Relaxed structures: ScMo5

Biaxial strain was applied to ScMo5 in the (001) plane. Positive strain is tensile. Indices refer to the conventional cell of the ordered crystal (C2/m). On the cubic axes of the simpler crystal in which Sc and Mo aren't told apart, (001) is of the type {310}. The atoms and the rest of the lattice relaxed, so that the only stress is the imposed one.

ScMo5 (C2/m), relaxed in vdW-DF3-opt1 (Quantum ESPRESSO):
{"group": "C2/m", "cell": {"a": 10.096, "b": 3.163, "c": 6.331, "beta": 108.46}, "sites": [["Mo", "2c", 0, 0, 0.5], ["Mo", "4i", 0.1726, 0.5, 0.8305], ["Mo", "4i", 0.1726, 0.5, 0.3428], ["Sc", "2a", 0, 0, 0]]}

ScMo5 (C2/m), relaxed in r2SCAN+SOC (our DFT code):
{"group": "C2/m", "cell": {"a": 10.157, "b": 3.178, "c": 6.366, "beta": 108.48}, "sites": [["Mo", "2c", 0, 0, 0.5], ["Mo", "4i", 0.1733, 0.5, 0.8299], ["Mo", "4i", 0.1734, 0.5, 0.3441], ["Sc", "2a", 0, 0, 0]]}

ScMo5 (C2/m), relaxed in HSEsol (our DFT code):
{"group": "C2/m", "cell": {"a": 10.059, "b": 3.141, "c": 6.301, "beta": 108.54}, "sites": [["Mo", "2c", 0, 0, 0.5], ["Mo", "4i", 0.1736, 0.5, 0.83], ["Mo", "4i", 0.1739, 0.5, 0.3447], ["Sc", "2a", 0, 0, 0]]}

ScMo5 (C2/m), -1.5% biaxial strain in the (001) plane, relaxed in r2SCAN (our DFT code):
{"group": "C2/m", "cell": {"a": 10.004, "b": 3.13, "c": 6.415, "beta": 107.76}, "sites": [["Mo", "2c", 0, 0, 0.5], ["Mo", "4i", 0.1724, 0.5, 0.344], ["Mo", "4i", 0.1731, 0.5, 0.8295], ["Sc", "2a", 0, 0, 0]]}

ScMo5 (C2/m), -1.5% biaxial strain in the (001) plane, relaxed in PBEsol (our DFT code):
{"group": "C2/m", "cell": {"a": 9.92, "b": 3.106, "c": 6.368, "beta": 107.81}, "sites": [["Mo", "2c", 0, 0, 0.5], ["Mo", "4i", 0.1719, 0.5, 0.3431], ["Mo", "4i", 0.1724, 0.5, 0.8299], ["Sc", "2a", 0, 0, 0]]}

ScMo5 (C2/m), -1.5% biaxial strain in the (001) plane, relaxed in r2SCAN+SOC (our DFT code):
{"group": "C2/m", "cell": {"a": 10.005, "b": 3.131, "c": 6.416, "beta": 107.76}, "sites": [["Mo", "2c", 0, 0, 0.5], ["Mo", "4i", 0.1724, 0.5, 0.344], ["Mo", "4i", 0.1731, 0.5, 0.8295], ["Sc", "2a", 0, 0, 0]]}

ScMo5 (C2/m), -1.5% biaxial strain in the (001) plane, relaxed in HSE06 (our DFT code):
{"group": "C2/m", "cell": {"a": 9.979, "b": 3.115, "c": 6.392, "beta": 107.83}, "sites": [["Mo", "2c", 0, 0, 0.5], ["Mo", "4i", 0.1731, 0.5, 0.345], ["Mo", "4i", 0.1737, 0.5, 0.8292], ["Sc", "2a", 0, 0, 0]]}

ScMo5 (C2/m), -1.5% biaxial strain in the (001) plane, relaxed in HSEsol (our DFT code):
{"group": "C2/m", "cell": {"a": 9.909, "b": 3.094, "c": 6.347, "beta": 107.82}, "sites": [["Mo", "2c", 0, 0, 0.5], ["Mo", "4i", 0.1729, 0.5, 0.3445], ["Mo", "4i", 0.1734, 0.5, 0.8295], ["Sc", "2a", 0, 0, 0]]}

ScMo5 (C2/m), -1.5% biaxial strain in the (001) plane, relaxed in WC (SIESTA):
{"group": "C2/m", "cell": {"a": 9.949, "b": 3.118, "c": 6.391, "beta": 107.8}, "sites": [["Mo", "2c", 0, 0, 0.5], ["Mo", "4i", 0.1717, 0.5, 0.343], ["Mo", "4i", 0.1724, 0.5, 0.83], ["Sc", "2a", 0, 0, 0]]}

ScMo5 (C2/m), -0.75% biaxial strain in the (001) plane, relaxed in r2SCAN (our DFT code):
{"group": "C2/m", "cell": {"a": 10.08, "b": 3.154, "c": 6.389, "beta": 108.12}, "sites": [["Mo", "2c", 0, 0, 0.5], ["Mo", "4i", 0.1729, 0.5, 0.344], ["Mo", "4i", 0.1732, 0.5, 0.8297], ["Sc", "2a", 0, 0, 0]]}

ScMo5 (C2/m), -0.75% biaxial strain in the (001) plane, relaxed in PBEsol (our DFT code):
{"group": "C2/m", "cell": {"a": 9.995, "b": 3.13, "c": 6.34, "beta": 108.12}, "sites": [["Mo", "2c", 0, 0, 0.5], ["Mo", "4i", 0.1724, 0.5, 0.3432], ["Mo", "4i", 0.1726, 0.5, 0.8301], ["Sc", "2a", 0, 0, 0]]}

ScMo5 (C2/m), -0.75% biaxial strain in the (001) plane, relaxed in r2SCAN+SOC (our DFT code):
{"group": "C2/m", "cell": {"a": 10.081, "b": 3.155, "c": 6.39, "beta": 108.11}, "sites": [["Mo", "2c", 0, 0, 0.5], ["Mo", "4i", 0.1729, 0.5, 0.3441], ["Mo", "4i", 0.1732, 0.5, 0.8297], ["Sc", "2a", 0, 0, 0]]}

ScMo5 (C2/m), -0.75% biaxial strain in the (001) plane, relaxed in HSE06 (our DFT code):
{"group": "C2/m", "cell": {"a": 10.055, "b": 3.139, "c": 6.368, "beta": 108.17}, "sites": [["Mo", "2c", 0, 0, 0.5], ["Mo", "4i", 0.1736, 0.5, 0.3451], ["Mo", "4i", 0.1738, 0.5, 0.8294], ["Sc", "2a", 0, 0, 0]]}

ScMo5 (C2/m), -0.75% biaxial strain in the (001) plane, relaxed in HSEsol (our DFT code):
{"group": "C2/m", "cell": {"a": 9.984, "b": 3.118, "c": 6.323, "beta": 108.17}, "sites": [["Mo", "2c", 0, 0, 0.5], ["Mo", "4i", 0.1734, 0.5, 0.3446], ["Mo", "4i", 0.1735, 0.5, 0.8297], ["Sc", "2a", 0, 0, 0]]}

ScMo5 (C2/m), -0.75% biaxial strain in the (001) plane, relaxed in WC (SIESTA):
{"group": "C2/m", "cell": {"a": 10.024, "b": 3.141, "c": 6.363, "beta": 108.12}, "sites": [["Mo", "2c", 0, 0, 0.5], ["Mo", "4i", 0.1721, 0.5, 0.343], ["Mo", "4i", 0.1726, 0.5, 0.8302], ["Sc", "2a", 0, 0, 0]]}

ScMo5 (C2/m), +0.75% biaxial strain in the (001) plane, relaxed in r2SCAN (our DFT code):
{"group": "C2/m", "cell": {"a": 10.233, "b": 3.202, "c": 6.344, "beta": 108.86}, "sites": [["Mo", "2c", 0, 0, 0.5], ["Mo", "4i", 0.1734, 0.5, 0.8301], ["Mo", "4i", 0.1739, 0.5, 0.3442], ["Sc", "2a", 0, 0, 0]]}

ScMo5 (C2/m), +0.75% biaxial strain in the (001) plane, relaxed in PBEsol (our DFT code):
{"group": "C2/m", "cell": {"a": 10.146, "b": 3.177, "c": 6.293, "beta": 108.83}, "sites": [["Mo", "2c", 0, 0, 0.5], ["Mo", "4i", 0.1728, 0.5, 0.8305], ["Mo", "4i", 0.1733, 0.5, 0.3432], ["Sc", "2a", 0, 0, 0]]}

ScMo5 (C2/m), +0.75% biaxial strain in the (001) plane, relaxed in r2SCAN+SOC (our DFT code):
{"group": "C2/m", "cell": {"a": 10.233, "b": 3.202, "c": 6.345, "beta": 108.85}, "sites": [["Mo", "2c", 0, 0, 0.5], ["Mo", "4i", 0.1734, 0.5, 0.8301], ["Mo", "4i", 0.1739, 0.5, 0.3442], ["Sc", "2a", 0, 0, 0]]}

ScMo5 (C2/m), +0.75% biaxial strain in the (001) plane, relaxed in HSE06 (our DFT code):
{"group": "C2/m", "cell": {"a": 10.207, "b": 3.186, "c": 6.326, "beta": 108.94}, "sites": [["Mo", "2c", 0, 0, 0.5], ["Mo", "4i", 0.1739, 0.5, 0.8299], ["Mo", "4i", 0.1747, 0.5, 0.3453], ["Sc", "2a", 0, 0, 0]]}

ScMo5 (C2/m), +0.75% biaxial strain in the (001) plane, relaxed in HSEsol (our DFT code):
{"group": "C2/m", "cell": {"a": 10.135, "b": 3.165, "c": 6.281, "beta": 108.93}, "sites": [["Mo", "2c", 0, 0, 0.5], ["Mo", "4i", 0.1737, 0.5, 0.8302], ["Mo", "4i", 0.1744, 0.5, 0.3448], ["Sc", "2a", 0, 0, 0]]}

ScMo5 (C2/m), +0.75% biaxial strain in the (001) plane, relaxed in WC (SIESTA):
{"group": "C2/m", "cell": {"a": 10.176, "b": 3.189, "c": 6.314, "beta": 108.82}, "sites": [["Mo", "2c", 0, 0, 0.5], ["Mo", "4i", 0.1727, 0.5, 0.8305], ["Mo", "4i", 0.1731, 0.5, 0.3431], ["Sc", "2a", 0, 0, 0]]}

ScMo5 (C2/m), +1.5% biaxial strain in the (001) plane, relaxed in r2SCAN (our DFT code):
{"group": "C2/m", "cell": {"a": 10.309, "b": 3.226, "c": 6.325, "beta": 109.25}, "sites": [["Mo", "2c", 0, 0, 0.5], ["Mo", "4i", 0.1734, 0.5, 0.8304], ["Mo", "4i", 0.1745, 0.5, 0.3443], ["Sc", "2a", 0, 0, 0]]}

ScMo5 (C2/m), +1.5% biaxial strain in the (001) plane, relaxed in PBEsol (our DFT code):
{"group": "C2/m", "cell": {"a": 10.222, "b": 3.2, "c": 6.273, "beta": 109.21}, "sites": [["Mo", "2c", 0, 0, 0.5], ["Mo", "4i", 0.1728, 0.5, 0.8306], ["Mo", "4i", 0.1738, 0.5, 0.3433], ["Sc", "2a", 0, 0, 0]]}

ScMo5 (C2/m), +1.5% biaxial strain in the (001) plane, relaxed in vdW-DF3-opt1 (Quantum ESPRESSO):
{"group": "C2/m", "cell": {"a": 10.247, "b": 3.211, "c": 6.288, "beta": 109.2}, "sites": [["Mo", "2c", 0, 0, 0.5], ["Mo", "4i", 0.1727, 0.5, 0.8309], ["Mo", "4i", 0.1735, 0.5, 0.343], ["Sc", "2a", 0, 0, 0]]}

ScMo5 (C2/m), +1.5% biaxial strain in the (001) plane, relaxed in r2SCAN+SOC (our DFT code):
{"group": "C2/m", "cell": {"a": 10.31, "b": 3.226, "c": 6.325, "beta": 109.25}, "sites": [["Mo", "2c", 0, 0, 0.5], ["Mo", "4i", 0.1734, 0.5, 0.8304], ["Mo", "4i", 0.1744, 0.5, 0.3444], ["Sc", "2a", 0, 0, 0]]}

ScMo5 (C2/m), +1.5% biaxial strain in the (001) plane, relaxed in HSE06 (our DFT code):
{"group": "C2/m", "cell": {"a": 10.283, "b": 3.21, "c": 6.307, "beta": 109.38}, "sites": [["Mo", "2c", 0, 0, 0.5], ["Mo", "4i", 0.1739, 0.5, 0.8302], ["Mo", "4i", 0.1753, 0.5, 0.3455], ["Sc", "2a", 0, 0, 0]]}

ScMo5 (C2/m), +1.5% biaxial strain in the (001) plane, relaxed in HSEsol (our DFT code):
{"group": "C2/m", "cell": {"a": 10.211, "b": 3.189, "c": 6.262, "beta": 109.39}, "sites": [["Mo", "2c", 0, 0, 0.5], ["Mo", "4i", 0.1737, 0.5, 0.8304], ["Mo", "4i", 0.175, 0.5, 0.345], ["Sc", "2a", 0, 0, 0]]}

ScMo5 (C2/m), +1.5% biaxial strain in the (001) plane, relaxed in WC (SIESTA):
{"group": "C2/m", "cell": {"a": 10.252, "b": 3.212, "c": 6.293, "beta": 109.21}, "sites": [["Mo", "2c", 0, 0, 0.5], ["Mo", "4i", 0.1728, 0.5, 0.8307], ["Mo", "4i", 0.1735, 0.5, 0.3431], ["Sc", "2a", 0, 0, 0]]}

ScMo5 (C2/m), +1.5% biaxial strain in the (001) plane, other dimensions held, relaxed in r2SCAN (our DFT code):
{"group": "C2/m", "cell": {"a": 10.309, "b": 3.226, "c": 6.375, "beta": 108.74}, "sites": [["Mo", "2c", 0, 0, 0.5], ["Mo", "4i", 0.1737, 0.5, 0.8299], ["Mo", "4i", 0.1745, 0.5, 0.3448], ["Sc", "2a", 0, 0, 0]]}

ScMo5 (C2/m), +1.5% biaxial strain in the (001) plane, other dimensions held, relaxed in PBEsol (our DFT code):
{"group": "C2/m", "cell": {"a": 10.222, "b": 3.2, "c": 6.325, "beta": 108.72}, "sites": [["Mo", "2c", 0, 0, 0.5], ["Mo", "4i", 0.1732, 0.5, 0.8302], ["Mo", "4i", 0.1738, 0.5, 0.3439], ["Sc", "2a", 0, 0, 0]]}

ScMo5 (C2/m), +1.5% biaxial strain in the (001) plane, other dimensions held, relaxed in r2SCAN+SOC (our DFT code):
{"group": "C2/m", "cell": {"a": 10.31, "b": 3.226, "c": 6.376, "beta": 108.74}, "sites": [["Mo", "2c", 0, 0, 0.5], ["Mo", "4i", 0.1737, 0.5, 0.8299], ["Mo", "4i", 0.1745, 0.5, 0.3448], ["Sc", "2a", 0, 0, 0]]}

ScMo5 (C2/m), +1.5% biaxial strain in the (001) plane, other dimensions held, relaxed in HSE06 (our DFT code):
{"group": "C2/m", "cell": {"a": 10.283, "b": 3.21, "c": 6.355, "beta": 108.81}, "sites": [["Mo", "2c", 0, 0, 0.5], ["Mo", "4i", 0.1743, 0.5, 0.8297], ["Mo", "4i", 0.1753, 0.5, 0.3459], ["Sc", "2a", 0, 0, 0]]}

ScMo5 (C2/m), +1.5% biaxial strain in the (001) plane, other dimensions held, relaxed in HSEsol (our DFT code):
{"group": "C2/m", "cell": {"a": 10.211, "b": 3.189, "c": 6.31, "beta": 108.8}, "sites": [["Mo", "2c", 0, 0, 0.5], ["Mo", "4i", 0.174, 0.5, 0.83], ["Mo", "4i", 0.175, 0.5, 0.3454], ["Sc", "2a", 0, 0, 0]]}

ScMo5 (C2/m), +1.5% biaxial strain in the (001) plane, other dimensions held, relaxed in WC (SIESTA):
{"group": "C2/m", "cell": {"a": 10.252, "b": 3.212, "c": 6.347, "beta": 108.72}, "sites": [["Mo", "2c", 0, 0, 0.5], ["Mo", "4i", 0.1732, 0.5, 0.8303], ["Mo", "4i", 0.1735, 0.5, 0.3437], ["Sc", "2a", 0, 0, 0]]}
